Relaxed structures: KAg2YCl6

In KAg2YCl6, every K atom was replaced by Na, Rb or Cs. Each began in the structure of KAg2YCl6, and the atoms and the lattice relaxed within its symmetry.

KAg2YCl6 (R-3), relaxed in rVV10 (VASP):
{"group": "R-3", "cell": {"a": 6.84, "c": 21.528}, "sites": [["Ag", "6c", 0, 0, 0.1756], ["Cl", "18f", 0.0053, 0.6857, 0.5721], ["K", "3a", 0, 0, 0], ["Y", "3b", 0, 0, 0.5]]}

KAg2YCl6 (R-3), relaxed in r2SCAN+SOC (our DFT code):
{"group": "R-3", "cell": {"a": 6.822, "c": 22.302}, "sites": [["Ag", "6c", 0, 0, 0.1766], ["Cl", "18f", 0.0084, 0.3535, 0.2346], ["K", "3a", 0, 0, 0], ["Y", "3b", 0, 0, 0.5]]}

KAg2YCl6 (R-3), relaxed in TM (VASP):
{"group": "R-3", "cell": {"a": 6.684, "c": 22.273}, "sites": [["Ag", "6c", 0, 0, 0.1711], ["Cl", "18f", 0.0045, 0.6819, 0.5699], ["K", "3a", 0, 0, 0], ["Y", "3b", 0, 0, 0.5]]}

KAg2YCl6 (R-3), relaxed in r2SCANh+SOC (our DFT code):
{"group": "R-3", "cell": {"a": 6.834, "c": 22.264}, "sites": [["Ag", "6c", 0, 0, 0.1776], ["Cl", "18f", 0.0081, 0.3547, 0.2344], ["K", "3a", 0, 0, 0], ["Y", "3b", 0, 0, 0.5]]}

KAg2YCl6 (R-3), relaxed in HSE06 (our DFT code):
{"group": "R-3", "cell": {"a": 6.92, "c": 22.33}, "sites": [["Ag", "6c", 0, 0, 0.1837], ["Cl", "18f", 0.0092, 0.3592, 0.2336], ["K", "3a", 0, 0, 0], ["Y", "3b", 0, 0, 0.5]]}

KAg2YCl6 (R-3), relaxed in LDA (CP2K):
{"group": "R-3", "cell": {"a": 6.551, "c": 21.876}, "sites": [["Ag", "6c", 0, 0, 0.1733], ["Cl", "18f", 0.0065, 0.3253, 0.5699], ["K", "3a", 0, 0, 0], ["Y", "3b", 0, 0, 0.5]]}

NaAg2YCl6 (R-3), relaxed in r2SCAN (our DFT code):
{"group": "R-3", "cell": {"a": 6.826, "c": 19.346}, "sites": [["Ag", "6c", 0, 0, 0.1894], ["Cl", "18f", 0.0019, 0.3591, 0.2443], ["Na", "3a", 0, 0, 0], ["Y", "3b", 0, 0, 0.5]]}

NaAg2YCl6 (R-3), relaxed in PBEsol (our DFT code):
{"group": "R-3", "cell": {"a": 6.686, "c": 19.767}, "sites": [["Ag", "6c", 0, 0, 0.1849], ["Cl", "18f", 0.0007, 0.3543, 0.2428], ["Na", "3a", 0, 0, 0], ["Y", "3b", 0, 0, 0.5]]}

NaAg2YCl6 (R-3), relaxed in r2SCAN+SOC (our DFT code):
{"group": "R-3", "cell": {"a": 6.825, "c": 19.342}, "sites": [["Ag", "6c", 0, 0, 0.1896], ["Cl", "18f", 0.0019, 0.6428, 0.2443], ["Na", "3a", 0, 0, 0], ["Y", "3b", 0, 0, 0.5]]}

NaAg2YCl6 (R-3), relaxed in TM (VASP):
{"group": "R-3", "cell": {"a": 6.712, "c": 19.143}, "sites": [["Ag", "6c", 0, 0, 0.1843], ["Cl", "18f", 0.0034, 0.3564, 0.2469], ["Na", "3a", 0, 0, 0], ["Y", "3b", 0, 0, 0.5]]}

NaAg2YCl6 (R-3), relaxed in r2SCANh+SOC (our DFT code):
{"group": "R-3", "cell": {"a": 6.835, "c": 19.304}, "sites": [["Ag", "6c", 0, 0, 0.1908], ["Cl", "18f", 0.0016, 0.3602, 0.2441], ["Na", "3a", 0, 0, 0], ["Y", "3b", 0, 0, 0.5]]}

NaAg2YCl6 (R-3), relaxed in HSE06 (our DFT code):
{"group": "R-3", "cell": {"a": 6.899, "c": 19.593}, "sites": [["Ag", "6c", 0, 0, 0.1981], ["Cl", "18f", 0.003, 0.3638, 0.2426], ["Na", "3a", 0, 0, 0], ["Y", "3b", 0, 0, 0.5]]}

NaAg2YCl6 (R-3), relaxed in LDA (CP2K):
{"group": "R-3", "cell": {"a": 6.617, "c": 18.71}, "sites": [["Ag", "6c", 0, 0, 0.1861], ["Cl", "18f", 0.0043, 0.3537, 0.2469], ["Na", "3a", 0, 0, 0], ["Y", "3b", 0, 0, 0.5]]}

RbAg2YCl6 (R-3), relaxed in PBEsol (our DFT code):
{"group": "R-3", "cell": {"a": 6.694, "c": 23.437}, "sites": [["Ag", "6c", 0, 0, 0.1725], ["Cl", "18f", 0.0065, 0.325, 0.5646], ["Rb", "3a", 0, 0, 0], ["Y", "3b", 0, 0, 0.5]]}

RbAg2YCl6 (R-3), relaxed in r2SCAN+SOC (our DFT code):
{"group": "R-3", "cell": {"a": 6.825, "c": 23.525}, "sites": [["Ag", "6c", 0, 0, 0.1734], ["Cl", "18f", 0.0077, 0.3227, 0.5645], ["Rb", "3a", 0, 0, 0], ["Y", "3b", 0, 0, 0.5]]}

RbAg2YCl6 (R-3), relaxed in TM (VASP):
{"group": "R-3", "cell": {"a": 6.681, "c": 23.508}, "sites": [["Ag", "6c", 0, 0, 0.1681], ["Cl", "18f", 0.0004, 0.3205, 0.4337], ["Rb", "3a", 0, 0, 0], ["Y", "3b", 0, 0, 0.5]]}

RbAg2YCl6 (R-3), relaxed in r2SCANh+SOC (our DFT code):
{"group": "R-3", "cell": {"a": 6.837, "c": 23.478}, "sites": [["Ag", "6c", 0, 0, 0.1743], ["Cl", "18f", 0.0091, 0.3229, 0.5644], ["Rb", "3a", 0, 0, 0], ["Y", "3b", 0, 0, 0.5]]}

RbAg2YCl6 (R-3), relaxed in HSE06 (our DFT code):
{"group": "R-3", "cell": {"a": 6.926, "c": 23.476}, "sites": [["Ag", "6c", 0, 0, 0.1795], ["Cl", "18f", 0.0115, 0.654, 0.2304], ["Rb", "3a", 0, 0, 0], ["Y", "3b", 0, 0, 0.5]]}

RbAg2YCl6 (R-3), relaxed in LDA (CP2K):
{"group": "R-3", "cell": {"a": 6.547, "c": 23.08}, "sites": [["Ag", "6c", 0, 0, 0.1695], ["Cl", "18f", 0.001, 0.6784, 0.5664], ["Rb", "3a", 0, 0, 0], ["Y", "3b", 0, 0, 0.5]]}

CsAg2YCl6 (R-3), relaxed in PBEsol (our DFT code):
{"group": "R-3", "cell": {"a": 6.701, "c": 24.597}, "sites": [["Ag", "6c", 0, 0, 0.1697], ["Cl", "18f", 0.0021, 0.3227, 0.5615], ["Cs", "3a", 0, 0, 0], ["Y", "3b", 0, 0, 0.5]]}

CsAg2YCl6 (R-3), relaxed in rVV10 (VASP):
{"group": "R-3", "cell": {"a": 6.818, "c": 24.354}, "sites": [["Ag", "6c", 0, 0, 0.1681], ["Cl", "18f", 0.0041, 0.6847, 0.436], ["Cs", "3a", 0, 0, 0], ["Y", "3b", 0, 0, 0.5]]}

CsAg2YCl6 (R-3), relaxed in r2SCAN+SOC (our DFT code):
{"group": "R-3", "cell": {"a": 6.831, "c": 24.89}, "sites": [["Ag", "6c", 0, 0, 0.1703], ["Cl", "18f", 0.003, 0.3201, 0.561], ["Cs", "3a", 0, 0, 0], ["Y", "3b", 0, 0, 0.5]]}

CsAg2YCl6 (R-3), relaxed in TM (VASP):
{"group": "R-3", "cell": {"a": 6.683, "c": 24.802}, "sites": [["Ag", "6c", 0, 0, 0.1645], ["Cl", "18f", 0.0073, 0.6833, 0.4372], ["Cs", "3a", 0, 0, 0], ["Y", "3b", 0, 0, 0.5]]}

CsAg2YCl6 (R-3), relaxed in r2SCANh+SOC (our DFT code):
{"group": "R-3", "cell": {"a": 6.844, "c": 24.841}, "sites": [["Ag", "6c", 0, 0, 0.1711], ["Cl", "18f", 0.0043, 0.3202, 0.5608], ["Cs", "3a", 0, 0, 0], ["Y", "3b", 0, 0, 0.5]]}

CsAg2YCl6 (R-3), relaxed in HSE06 (our DFT code):
{"group": "R-3", "cell": {"a": 6.933, "c": 24.797}, "sites": [["Ag", "6c", 0, 0, 0.1756], ["Cl", "18f", 0.0085, 0.3194, 0.5604], ["Cs", "3a", 0, 0, 0], ["Y", "3b", 0, 0, 0.5]]}

CsAg2YCl6 (R-3), relaxed in LDA (CP2K):
{"group": "R-3", "cell": {"a": 6.546, "c": 24.184}, "sites": [["Ag", "6c", 0, 0, 0.1643], ["Cl", "18f", 0.0071, 0.3487, 0.1033], ["Cs", "3a", 0, 0, 0], ["Y", "3b", 0, 0, 0.5]]}

RbAg2YCl6 (R-3), held on the lattice of KAg2YCl6, relaxed in r2SCAN (our DFT code):
{"group": "R-3", "cell": {"a": 6.824, "c": 22.297}, "sites": [["Ag", "6c", 0, 0, 0.1713], ["Cl", "18f", 0.0007, 0.3189, 0.4325], ["Rb", "3a", 0, 0, 0], ["Y", "3b", 0, 0, 0.5]]}

RbAg2YCl6 (R-3), held on the lattice of KAg2YCl6, relaxed in PBEsol (our DFT code):
{"group": "R-3", "cell": {"a": 6.689, "c": 22.395}, "sites": [["Ag", "6c", 0, 0, 0.1702], ["Cl", "18f", 0.0008, 0.3221, 0.4329], ["Rb", "3a", 0, 0, 0], ["Y", "3b", 0, 0, 0.5]]}

RbAg2YCl6 (R-3), held on the lattice of KAg2YCl6, relaxed in r2SCAN+SOC (our DFT code):
{"group": "R-3", "cell": {"a": 6.822, "c": 22.299}, "sites": [["Ag", "6c", 0, 0, 0.1714], ["Cl", "18f", 0.0007, 0.6818, 0.4325], ["Rb", "3a", 0, 0, 0], ["Y", "3b", 0, 0, 0.5]]}

RbAg2YCl6 (R-3), held on the lattice of KAg2YCl6, relaxed in TM (VASP):
{"group": "R-3", "cell": {"a": 6.682, "c": 22.291}, "sites": [["Ag", "6c", 0, 0, 0.1639], ["Cl", "18f", 0.007, 0.3528, 0.0974], ["Rb", "3a", 0, 0, 0], ["Y", "3b", 0, 0, 0.5]]}

RbAg2YCl6 (R-3), held on the lattice of KAg2YCl6, relaxed in r2SCANh+SOC (our DFT code):
{"group": "R-3", "cell": {"a": 6.835, "c": 22.263}, "sites": [["Ag", "6c", 0, 0, 0.1724], ["Cl", "18f", 0.001, 0.3185, 0.5674], ["Rb", "3a", 0, 0, 0], ["Y", "3b", 0, 0, 0.5]]}

RbAg2YCl6 (R-3), held on the lattice of KAg2YCl6, relaxed in HSE06 (our DFT code):
{"group": "R-3", "cell": {"a": 6.92, "c": 22.326}, "sites": [["Ag", "6c", 0, 0, 0.1794], ["Cl", "18f", 0.0072, 0.3189, 0.5665], ["Rb", "3a", 0, 0, 0], ["Y", "3b", 0, 0, 0.5]]}

RbAg2YCl6 (R-3), held on the lattice of KAg2YCl6, relaxed in LDA (CP2K):
{"group": "R-3", "cell": {"a": 6.551, "c": 21.886}, "sites": [["Ag", "6c", 0, 0, 0.1648], ["Cl", "18f", 0.0056, 0.3507, 0.0973], ["Rb", "3a", 0, 0, 0], ["Y", "3b", 0, 0, 0.5]]}
